Relaxed structures: ZnO

One point defect at a time was put into ZnO: O vacancy; Zn vacancy; O interstitial. The perfect cell has 32 atoms. Its lattice was held, and the atoms relaxed.

A neutral O vacancy in ZnO (Fm-3m), 32-atom cell, relaxed in PBE (VASP):
{"group": "Im-3m", "cell": {"a": 8.677}, "sites": [["O", "6b", 0, 0, 0.5], ["O", "24h", 0, 0.2493, 0.2493], ["Zn", "8c", 0.25, 0.25, 0.25], ["Zn", "12d", 0, 0.25, 0.5], ["Zn", "12e", 0, 0, 0.2433]]}

A neutral Zn vacancy in ZnO (Fm-3m), 32-atom cell, spin-polarized, relaxed in PBE (VASP):
{"group": "Im-3m", "cell": {"a": 8.677}, "sites": [["O", "8c", 0.25, 0.25, 0.25], ["O", "12d", 0, 0.25, 0.5], ["O", "12e", 0, 0, 0.2685], ["Zn", "6b", 0, 0, 0.5], ["Zn", "24h", 0, 0.2456, 0.2456]]}

A neutral O interstitial in ZnO (Fm-3m), 32-atom cell, relaxed in PBE (VASP):
{"group": "R-3m", "cell": {"a": 12.27, "c": 7.514}, "sites": [["O", "6c", 0, 0, 0.4034], ["O", "9d", 0, 0.5, 0.5], ["O", "18g", 0, 0.2483, 0.5], ["O", "18h", 0.087, 0.1741, 0.1558], ["Zn", "3a", 0, 0, 0], ["Zn", "9e", 0, 0.5, 0], ["Zn", "18f", 0, 0.2503, 0], ["Zn", "18h", 0.0893, 0.1786, 0.6772]]}
